Relaxed structures: BaSrTi2O6

In BaSrTi2O6, every Ba atom was replaced by Ca or Pb. Each began in the structure of BaSrTi2O6, and the atoms and the lattice relaxed within its symmetry.

SrCaTi2O6 (Imm2), relaxed in PBEsol (VASP):
{"group": "Imm2", "cell": {"a": 5.457, "b": 7.672, "c": 5.482}, "sites": [["Ca", "2b", 0, 0.5, 0.9906], ["O", "2a", 0, 0, 0.5595], ["O", "2b", 0, 0.5, 0.4288], ["O", "8e", 0.2427, 0.2851, 0.765], ["Sr", "2a", 0, 0, 0.0051], ["Ti", "4d", 0, 0.2492, 0.4981]]}

SrPbTi2O6 (Imm2), relaxed in PBEsol (VASP):
{"group": "Imm2", "cell": {"a": 5.551, "b": 7.785, "c": 5.587}, "sites": [["O", "2a", 0, 0, 0.5231], ["O", "2b", 0, 0.5, 0.5181], ["O", "8e", 0.2484, 0.2545, 0.7661], ["Pb", "2b", 0, 0.5, 0.972], ["Sr", "2a", 0, 0, 0.9876], ["Ti", "4d", 0, 0.249, 0.4874]]}

SrPbTi2O6 (Imm2), held on the lattice of BaSrTi2O6, relaxed in PBEsol (VASP):
{"group": "Imm2", "cell": {"a": 5.595, "b": 7.864, "c": 5.609}, "sites": [["O", "2a", 0, 0, 0.5204], ["O", "2b", 0, 0.5, 0.5228], ["O", "8e", 0.2485, 0.253, 0.7687], ["Pb", "2b", 0, 0.5, 0.9665], ["Sr", "2a", 0, 0, 0.9844], ["Ti", "4d", 0, 0.2488, 0.4856]]}
